Relaxed structures: B2NP

Hydrostatic pressure was applied to B2NP. The atoms and the lattice relaxed at each pressure.

B2NP (P-3m1), at 1 GPa, relaxed in rVV10:
{"group": "P-3m1", "cell": {"a": 2.633, "c": 14.305}, "sites": [["B", "2c", 0, 0, 0.0575], ["B", "2c", 0, 0, 0.3855], ["N", "2d", "1/3", "2/3", 0.6144], ["P", "2d", "1/3", "2/3", 0.1448]]}

B2NP (P-3m1), at 2 GPa, relaxed in rVV10:
{"group": "P-3m1", "cell": {"a": 2.629, "c": 14.092}, "sites": [["B", "2c", 0, 0, 0.0583], ["B", "2c", 0, 0, 0.3861], ["N", "2d", "1/3", "2/3", 0.6138], ["P", "2d", "1/3", "2/3", 0.1469]]}

B2NP (P-3m1), at 3 GPa, relaxed in rVV10:
{"group": "P-3m1", "cell": {"a": 2.624, "c": 13.919}, "sites": [["B", "2c", 0, 0, 0.059], ["B", "2c", 0, 0, 0.3867], ["N", "2d", "1/3", "2/3", 0.6133], ["P", "2d", "1/3", "2/3", 0.1486]]}
